Relaxed structures: NaBiS2

Hydrostatic pressure was applied to NaBiS2. The atoms and the lattice relaxed at each pressure.

NaBiS2 (R-3m), at 1.5 GPa, relaxed in PBEsol:
{"group": "R-3m", "cell": {"a": 3.981, "c": 19.847}, "sites": [["Bi", "3a", 0, 0, 0], ["Na", "3b", 0, 0, 0.5], ["S", "6c", 0, 0, 0.2524]]}

NaBiS2 (R-3m), at 3 GPa, relaxed in PBEsol:
{"group": "R-3m", "cell": {"a": 3.954, "c": 19.568}, "sites": [["Bi", "3a", 0, 0, 0], ["Na", "3b", 0, 0, 0.5], ["S", "6c", 0, 0, 0.2513]]}

NaBiS2 (R-3m), at 4.5 GPa, relaxed in PBEsol:
{"group": "R-3m", "cell": {"a": 3.929, "c": 19.323}, "sites": [["Bi", "3a", 0, 0, 0], ["Na", "3b", 0, 0, 0.5], ["S", "6c", 0, 0, 0.2503]]}
